Computed properties of Pb2Ga2Te5 (Cm)

This crystal was built from Ge2Bi2Te5 (Cm; itself made from Ge2Sb2Te5 by substitution) by replacing Ge by Pb, then replacing Bi by Ga.

Structure relaxed by PBEsol in a DFT program. Relaxed separately: the machine-learned potential SevenNet-l3i5.

Computing times, on virtual CPUs of a shared Intel Xeon (Granite Rapids) server
Method | k-points | One run
PBEsol | 6×6×4 | 4.8 min on 1 CPU
r2SCAN+rVV10 | 6×6×4 | 4 min on 2 CPUs
SevenNet-l3i5 | n/a | under 1 s on 1 CPU
One run is the wall time to compute the 9-atom cell from scratch, at fixed geometry with those k-points, plus any analysis of its bands, orbitals and charges, which differs between methods.

An atom moved by 0.9 Å as the cell relaxed, so its bonds may not be those that it was built with. The cell's proportions changed by 24% as it relaxed. A machine-learned potential finds that this structure, once disturbed, distorts and gains at least 73 meV per atom. The density of states is a broadened average over interpolated bands, and can be 20% or more from the value at the Fermi level itself.

data_Pb2Ga2Te5
_symmetry_space_group_name_H-M 'Cm'
_symmetry_Int_Tables_number 8
_cell_length_a 13.153
_cell_length_b 6.427
_cell_length_c 8.603
_cell_angle_alpha 90
_cell_angle_beta 126.51
_cell_angle_gamma 90
loop_
_atom_site_label
_atom_site_fract_x
_atom_site_fract_y
_atom_site_fract_z
Pb1 0.5157 0 0.066
Pb2 0.2904 0 0.1713
Te1 0.3986 0 0.6012
Te2 0.1023 0 0.7022
Te3 0.0304 0 0.087
Te4 0.7613 0 0.1094
Te5 0.6796 0 0.5182
Ga1 0.1637 0 0.4662
Ga2 0.858 0 0.4784

At 0 K, SevenNet-l3i5 finds it unstable, with imaginary vibration at the zone centre (down to 127i cm⁻¹).

Method | Formation energy (eV/atom) | Volume per atom (Å³) | Density of states at E_F (states/eV per atom)
PBEsol | −0.179 | 32.47 | 0.17
SevenNet-l3i5 | −0.253 | 36.19 | n/a

It has no band gap in PBEsol, and the states at the Fermi level are mainly Te p.